Relaxed structures from a DFT study of H on O's site in TeO2 (P41212)

They can include metastable forms and reference structures, such as a clean host or a free molecule. Learned potentials proposed many of the starting structures, and made any amorphous part.

A periodic cell (HO31Te16, charge -1), relaxed in DD-RSH-CAM:
48
Lattice="-9.6885 0 0 0 -9.6885 0 -4.8443 -4.8443 7.7035" pbc="T T T"
Te -9.506 -4.699 0.006
Te -4.628 -4.644 0.014
O -7.905 -1.256 0.439
O -3.03 -5.911 0.54
O -8.097 -6.059 0.623
O -3.1 -1.071 0.565
O -4.131 -8.312 1.318
O -8.972 -3.581 1.385
O -4.092 -3.51 1.374
Te -2.541 -7.098 1.866
Te -7.442 -2.297 1.877
Te -2.576 -2.183 1.937
Te -7.621 -7.113 2.088
H -9.173 -7.812 2.206
O -5.981 -5.503 2.32
O -6.145 -10.36 2.423
O -10.987 -10.329 2.487
O -10.755 -5.656 2.462
O -8.559 -11.423 3.241
O -3.716 -11.354 3.296
O -3.571 -6.539 3.276
O -8.223 -6.174 3.607
Te -5.077 -9.834 3.824
Te -4.978 -5.043 3.771
Te -9.864 -9.902 3.898
Te -9.839 -4.956 3.91
O -11.526 -3.699 4.276
O -11.356 -8.567 4.443
O -6.681 -8.605 4.374
O -6.541 -3.769 4.405
O -5.493 -6.315 5.014
O -10.392 -11.046 5.215
O -5.547 -10.984 5.185
O -10.398 -6.081 5.269
Te -12.053 -12.407 5.75
Te -7.076 -12.313 5.744
Te -11.93 -7.465 5.814
Te -7.026 -7.395 5.751
O -13.278 -4.253 6.093
O -8.41 -8.944 6.313
O -8.398 -4.141 6.311
O -13.165 -9.047 6.37
O -10.886 -12.952 7.077
O -5.969 -12.753 7.149
O -5.911 -8.012 7.089
O -10.804 -7.959 7.194
Te -14.312 -14.349 7.665
Te -9.505 -14.348 7.699
